Crystal record: HfTaNb (Imma)

This crystal was built from HfTaW (Imma) by replacing W by Nb.

Our DFT code relaxed the cell in r2SCAN, with our DFT code's soft PAW datasets, plane waves to 500 eV, Gaussian smearing of 0.1 eV. A copy was also relaxed with the hybrid HSE06 (our DFT code).

Computing times, on virtual CPUs of a shared Intel Xeon server
Method | k-points | One run
r2SCAN (our DFT code) | 9×9×9 | 2.3 min on 1 CPU
MS1 (VASP) | 9×9×9 | not given
r2SCAN+SOC (our DFT code) | 9×9×9 | 1.9 min on 4 CPUs
HSE06 (our DFT code) | 7×7×7 | 91 s on 6 CPUs
HISS+SOC (our DFT code) | 7×7×7 | 5 min on 16 CPUs
PBEsol+DMFT (w2dynamics) | 8×8×8 | not given
One run is the wall time to compute the 6-atom cell from scratch, at fixed geometry with those k-points, plus any analysis of its bands, orbitals and charges, which differs between methods. DMFT's k-points and times are for primitive cells, which can have fewer atoms, and one run covers its bands and all the iterations of its loop.

The plasma energy is the unscreened one, from the bands' slopes on the Fermi surface, which was sampled on a fine grid of its own, and not on the k-mesh. It is not the plasmon's energy, which is shifted by transitions between bands. Among metals that have been measured, Drude fits to optical data mostly come within 10% of such values for simple and noble metals. They are up to about 40% lower for transition metals and their compounds, and lower still for strongly correlated ones. The mean over directions is a root mean square. Spin-orbit coupling can matter with Hf and Ta: in tests on metals with 5d elements, it lowered the plasma energy by 5% typically and 17% at most. The product ρλ of resistivity and mean free path follows from the Fermi surface alone, which was sampled on a fine grid of its own, and not on the k-mesh. It assumes one mean free path λ for all electrons, and gives neither ρ nor λ by itself. The smaller it is, the less resistivity a thin film's or wire's surfaces add. As a guide to real films it is rough: among metals that have been measured, fits to resistivity against thickness match it for some, and are larger for most, at times tenfold. The mean over directions is a harmonic one. Spin-orbit coupling can matter with Hf and Ta: in tests on W and Pt, it raised ρλ by 10 to 25%. HSE06 tends to make a metal's bands too wide and its moments too large, so a GGA is often nearer to measurement.

The crystal is orthorhombic (Imma). Its primitive cell in POSCAR format:
HfTaNb
1.0
-2.6736 2.8298 3.9295
2.6736 -2.8298 3.9295
2.6736 2.8298 -3.9295
Hf Ta Nb
2 2 2
Direct
0.3763 0.6263 0.75
0.6237 0.3737 0.25
0.5 0 0.5
0 0 0
0 0.5 0
0 0 0.5

Property | Method and value
Formation energy (eV/atom) | r2SCAN gives 0.069, HSE06 gives 0.080
Volume per atom (Å³) | r2SCAN gives 19.82, HSE06 gives 19.85
Drude plasma energy (mean over directions), in eV | r2SCAN gives 4.11
Resistivity times mean free path, ρλ (mean over directions), in 10⁻¹⁶ Ω m² | r2SCAN gives 8.35

It has no band gap in r2SCAN, and the states at the Fermi level are mainly Hf d, Ta d and Nb d. It has none in HSE06 or HISS+SOC either. Dynamical mean-field theory (PBEsol+DMFT in w2dynamics; U = 3 eV and J = 0.48 eV on Nb d) describes the paramagnet at 600 K. Such results depend on U and J. The paramagnet is a Fermi liquid. It has a mass enhancement of 1.0 and no large unscreened d moment.

A sample of this composition has been made, with a cell that fits Im-3m (Senga et al., 2026).

At 0 K, PBEsol in our DFT code finds no imaginary vibration in a supercell of 48 atoms. In r2SCAN it is unstable against its elements.